Relaxed structures: VCo7

In VCo7, one Co atom in 21 (site 2 of 3) was replaced by Fe or Pt. All runs used one cell of 24 atoms, in which the atoms and the lattice relaxed.

Fe substituting for Co (site 2 of 3) in VCo7 (P-6m2), 1 in 21, spin-polarized, relaxed in r2SCAN (doubtful):
24
Lattice="2.4906 -4.3265 -4.039 -4.9922 -0.0063 -4.039 2.5013 4.3323 -4.0386" pbc="T T T"
Fe -1.249 -2.168 -8.078
V 0.011 0.017 -8.062
Co 2.498 0.001 -8.082
Co -1.243 2.162 -8.074
Co 1.215 -3.582 -6.063
Co 2.482 -1.435 -6.107
Co -3.719 0.725 -6.086
Co -1.283 0.732 -6.054
Co 1.275 0.738 -6.053
Co 3.723 0.739 -6.058
Co -2.493 2.863 -6.081
Co 0.004 2.886 -6.058
Co 2.499 2.859 -6.064
Co -1.236 -3.6 -6.036
Co 0.003 -1.469 -6.031
Co -2.509 -1.439 -6.01
Co -1.235 2.166 -4.052
V 2.491 4.314 -4.054
Co -1.248 -2.165 -4.049
Co 1.254 -2.166 -4.03
Co -2.494 -0.014 -4.025
V -0.001 0 -4.039
Co 2.502 -0.003 -4.048
Co 1.25 2.163 -4.029

Fe substituting for Co (site 2 of 3) in VCo7 (P-6m2), 1 in 21, spin-polarized, relaxed in PBEsol (doubtful):
24
Lattice="2.467 -4.2813 -3.9642 -4.9413 -0.0041 -3.9642 2.4739 4.2848 -3.9638" pbc="T T T"
Fe -1.24 -2.141 -7.928
Co -2.466 -0.01 -7.933
V 0.001 0.003 -7.919
Co 2.472 -0.008 -7.928
Co -1.225 2.143 -7.928
Co 2.465 -1.424 -5.96
Co -3.688 0.721 -5.954
Co -2.471 2.834 -5.951
Co -1.223 -3.559 -5.941
Co 1.209 -3.552 -5.947
Co -2.476 -1.427 -5.932
Co -0.002 -1.449 -5.938
Co -1.261 0.724 -5.946
Co 1.255 0.728 -5.943
Co 3.687 0.728 -5.946
Co 2.47 2.834 -5.949
Co 0.001 2.856 -5.946
Co -1.245 -2.141 -3.97
Co 1.242 -2.141 -3.959
Co -2.465 -0.016 -3.959
V 0.003 -0.002 -3.964
Co -1.219 2.142 -3.969
Co 1.232 2.148 -3.958
V -0.002 -0.003 -0.009

Fe substituting for Co (site 2 of 3) in VCo7 (P-6m2), 1 in 21, spin-polarized, relaxed in r2SCAN+rVV10 (doubtful):
24
Lattice="2.4826 -4.3119 -4.024 -4.9755 -0.006 -4.024 2.4927 4.3175 -4.0237" pbc="T T T"
Co -2.482 -0.009 -8.057
Co 2.49 0.001 -8.052
Fe -1.245 -2.16 -8.048
V 0.01 0.017 -8.033
Co -1.239 2.155 -8.044
Co 2.474 -1.43 -6.082
Co -3.707 0.723 -6.062
Co -2.484 2.854 -6.058
Co -1.231 -3.588 -6.014
Co 1.212 -3.571 -6.04
Co 0.003 -1.463 -6.009
Co -2.5 -1.434 -5.99
Co -1.277 0.729 -6.032
Co 1.27 0.736 -6.031
Co 3.711 0.736 -6.036
Co 2.491 2.849 -6.041
Co 0.004 2.876 -6.036
Co -1.245 -2.157 -4.033
Co 1.249 -2.159 -4.015
Co -2.485 -0.013 -4.011
V -0.001 0 -4.024
Co -1.231 2.159 -4.037
Co 1.246 2.156 -4.015
V 2.483 4.3 -4.039

Pt substituting for Co (site 2 of 3) in VCo7 (P-6m2), 1 in 21, spin-polarized, relaxed in r2SCAN (doubtful):
24
Lattice="2.5201 -4.3573 -4.0518 -5.0336 0.0039 -4.0518 2.5145 4.3552 -4.0531" pbc="T T T"
Co 1.292 0.715 -10.087
Pt -1.264 -2.172 -8.104
V 0.034 0.04 -8.112
Co 2.529 0.006 -8.106
Co -1.259 2.167 -8.103
Co 1.255 2.185 -8.084
Co 1.239 -3.625 -6.072
Co 2.492 -1.432 -6.136
Co -3.746 0.714 -6.123
Co -1.274 0.744 -6.084
Co 1.285 0.746 -6.079
Co 3.744 0.742 -6.079
Co -2.492 2.884 -6.122
Co 0.001 2.904 -6.079
Co 2.512 2.871 -6.079
Co 0.03 -1.469 -6.034
Co -2.547 -1.437 -6.02
Co 1.221 -2.165 -4.052
Co -2.502 -0.039 -4.05
V -0.013 0.008 -4.052
Co 2.486 0.027 -4.053
Co -1.217 2.187 -4.054
Co 1.251 2.177 -4.074
V 2.498 4.307 -4.046

Pt substituting for Co (site 2 of 3) in VCo7 (P-6m2), 1 in 21, spin-polarized, relaxed in PBEsol (doubtful):
24
Lattice="2.4915 -4.3138 -3.9834 -4.9816 0.0008 -3.9834 2.4904 4.3135 -3.9838" pbc="T T T"
Co 1.274 0.701 -9.914
Pt -1.251 -2.153 -7.967
Co 2.5 -0.006 -7.968
V 0.034 0.051 -7.967
Co -1.236 2.153 -7.966
Co 1.228 -3.586 -5.97
Co 2.459 -1.415 -6.02
Co -1.262 0.731 -5.981
Co 1.268 0.738 -5.981
Co 3.715 0.731 -5.975
Co 2.485 2.847 -5.97
Co -2.461 2.861 -6.02
Co 0.005 2.873 -5.975
Co -2.526 -1.421 -5.931
Co 0.028 -1.445 -5.935
Co -1.251 -2.146 -3.978
Co 1.212 -2.144 -3.978
Co -2.474 -0.042 -3.977
V -0.006 0.004 -3.984
Co 2.463 0.022 -3.99
Co -1.2 2.164 -3.99
Co 1.233 2.157 -3.99
V 2.464 4.259 -3.984
Co 1.266 0.698 -2.032

Pt substituting for Co (site 2 of 3) in VCo7 (P-6m2), 1 in 21, spin-polarized, relaxed in r2SCAN+rVV10 (doubtful):
24
Lattice="2.5113 -4.3424 -4.0372 -5.0162 0.0036 -4.0372 2.506 4.3406 -4.0385" pbc="T T T"
Co 1.287 0.712 -10.051
Pt -1.259 -2.165 -8.075
V 0.034 0.041 -8.081
Co 2.52 0.006 -8.077
Co -1.254 2.16 -8.074
Co 1.251 2.178 -8.057
Co 1.235 -3.611 -6.05
Co 2.483 -1.427 -6.113
Co -3.734 0.711 -6.1
Co -1.27 0.741 -6.062
Co 1.28 0.743 -6.057
Co 3.733 0.739 -6.057
Co -2.483 2.874 -6.1
Co 0.002 2.893 -6.057
Co 2.503 2.862 -6.056
Co 0.029 -1.463 -6.012
Co -2.539 -1.432 -6
Co 1.246 2.169 -4.057
Co 1.217 -2.158 -4.036
Co -2.493 -0.039 -4.034
V -0.013 0.008 -4.038
Co 2.478 0.026 -4.039
Co -1.212 2.18 -4.041
V 2.488 4.292 -4.032
